Relaxed structures: CaSnS2

The Ca and Sn atoms of CaSnS2 were arranged in different patterns on the sites that they share. All patterns used one cell of 16 atoms with 8 of these sites, and the atoms and the lattice relaxed.

CaSnS2 (Imma), relaxed in PBEsol (VASP):
{"group": "Imma", "cell": {"a": 8.058, "b": 11.437, "c": 8.109}, "sites": [["Ca", "4a", 0, 0, 0], ["Ca", "4d", 0.25, 0.25, 0.75], ["S", "4e", 0, 0.25, 0.5071], ["S", "4e", 0, 0.25, 0.9938], ["S", "8g", 0.25, 0.0031, 0.75], ["Sn", "4b", 0, 0, 0.5], ["Sn", "4c", 0.25, 0.25, 0.25]]}

CaSnS2 (Fd-3m), relaxed in PBEsol (VASP):
{"group": "Fd-3m", "origin": 2, "cell": {"a": 11.462}, "sites": [["Ca", "16c", 0, 0, 0], ["S", "32e", 0.0034, 0.0034, 0.2466], ["Sn", "16d", 0, 0, 0.5]]}

CaSnS2 (R-3m), relaxed in r2SCAN (VASP):
{"group": "R-3m", "cell": {"a": 4.078, "c": 20.251}, "sites": [["Ca", "3a", 0, 0, 0], ["S", "6c", 0, 0, 0.2533], ["Sn", "3b", 0, 0, 0.5]]}
